Relaxed structures: Ti2HfCN2

Biaxial strain was applied to Ti2HfCN2 in the (001) plane. Positive strain is tensile. The atoms and the rest of the lattice relaxed, so that the only stress is the imposed one.

Ti2HfCN2 (I4mm), -2.4% biaxial strain in the (001) plane, relaxed in PBEsol (VASP):
{"group": "I4mm", "cell": {"a": 2.995, "c": 13.29}, "sites": [["C", "2a", 0, 0, 0.4965], ["Hf", "2a", 0, 0, 0.6645], ["N", "2a", 0, 0, 0.1702], ["N", "2a", 0, 0, 0.8345], ["Ti", "2a", 0, 0, 0.3409], ["Ti", "2a", 0, 0, 0.9934]]}

Ti2HfCN2 (I4mm), -1.2% biaxial strain in the (001) plane, relaxed in PBEsol (VASP):
{"group": "I4mm", "cell": {"a": 3.032, "c": 13.215}, "sites": [["C", "2a", 0, 0, 0.4964], ["Hf", "2a", 0, 0, 0.6652], ["N", "2a", 0, 0, 0.1697], ["N", "2a", 0, 0, 0.8349], ["Ti", "2a", 0, 0, 0.3403], ["Ti", "2a", 0, 0, 0.9935]]}

Ti2HfCN2 (I4mm), +1.2% biaxial strain in the (001) plane, relaxed in PBEsol (VASP):
{"group": "I4mm", "cell": {"a": 3.105, "c": 13.075}, "sites": [["C", "2a", 0, 0, 0.4961], ["Hf", "2a", 0, 0, 0.6662], ["N", "2a", 0, 0, 0.1689], ["N", "2a", 0, 0, 0.8356], ["Ti", "2a", 0, 0, 0.3393], ["Ti", "2a", 0, 0, 0.9939]]}

Ti2HfCN2 (I4mm), +2.4% biaxial strain in the (001) plane, relaxed in PBEsol (VASP):
{"group": "I4mm", "cell": {"a": 3.142, "c": 13.01}, "sites": [["C", "2a", 0, 0, 0.496], ["Hf", "2a", 0, 0, 0.6665], ["N", "2a", 0, 0, 0.1687], ["N", "2a", 0, 0, 0.8359], ["Ti", "2a", 0, 0, 0.3389], ["Ti", "2a", 0, 0, 0.9941]]}

Ti2HfCN2 (I4mm), +2.4% biaxial strain in the (001) plane, other dimensions held, relaxed in PBEsol (VASP):
{"group": "I4mm", "cell": {"a": 3.142, "c": 13.142}, "sites": [["C", "2a", 0, 0, 0.496], ["Hf", "2a", 0, 0, 0.6663], ["N", "2a", 0, 0, 0.1689], ["N", "2a", 0, 0, 0.8357], ["Ti", "2a", 0, 0, 0.3395], ["Ti", "2a", 0, 0, 0.9936]]}
